Computed properties of HfSnGe2O8 (P2/m)

HfSnGe2O8 was derived from HfSn3O8 (P2/m; itself made from SnO2 by substitution) by replacing 66.7% of the Sn by Ge in an ordered pattern.

Method
The geometry is from PBEsol (VASP, 520 eV cutoff) under symmetry constraints. Single-point runs followed with the hybrid HSE06@PBE (GPAW). Values from the machine-learned potential MACE-MPA-0 follow a separate relaxation.

Computing times, on virtual CPUs of a shared server
Method | k-points | One run
PBEsol (VASP) | 6×9×3 | not given
rSCAN (VASP) | 6×9×3 | not given
HSE06@PBE (GPAW) | 3×5×2 | 2.6 min on 4 CPUs
MACE-MPA-0 | n/a | under 1 s on 1 CPU
One run is the wall time to compute the 12-atom cell from scratch, at fixed geometry with those k-points, plus any analysis of its bands, orbitals and charges, which differs between methods.

Properties
Band gap (eV): PBEsol gives 1.36, HSE06@PBE gives 3.18
Formation energy (eV/atom): PBEsol gives −2.191, MACE-MPA-0 gives −2.218
Volume per atom (Å³): PBEsol gives 10.86, MACE-MPA-0 gives 11.16
Bulk modulus (GPa): MACE-MPA-0 gives 194
Harmonic-mean electron mass (m_e): PBEsol gives 0.261

In PBEsol the gap is direct; the valence edge is mainly O p.

Stability
At 0 K, MACE-MPA-0 finds no imaginary vibration in a supercell of 48 atoms. Its PBEsol energy of mixing from HfSn3O8 and HfGe3O8 in the P2/m structure is +25 meV/atom.

Structure
data_HfSnGe2O8
_symmetry_space_group_name_H-M 'P2/m'
_symmetry_Int_Tables_number 10
_cell_length_a 4.623
_cell_length_b 3.052
_cell_length_c 9.238
_cell_angle_alpha 90
_cell_angle_beta 91.04
_cell_angle_gamma 90
loop_
_atom_site_label
_atom_site_fract_x
_atom_site_fract_y
_atom_site_fract_z
O1 0.1817 0.5 0.1563
O2 0.7057 0 0.1051
O3 0.1846 0.5 0.6589
O4 0.2903 0 0.3956
Sn1 0.5 0.5 0
Ge1 0.0003 0 0.2487
Hf1 0.5 0.5 0.5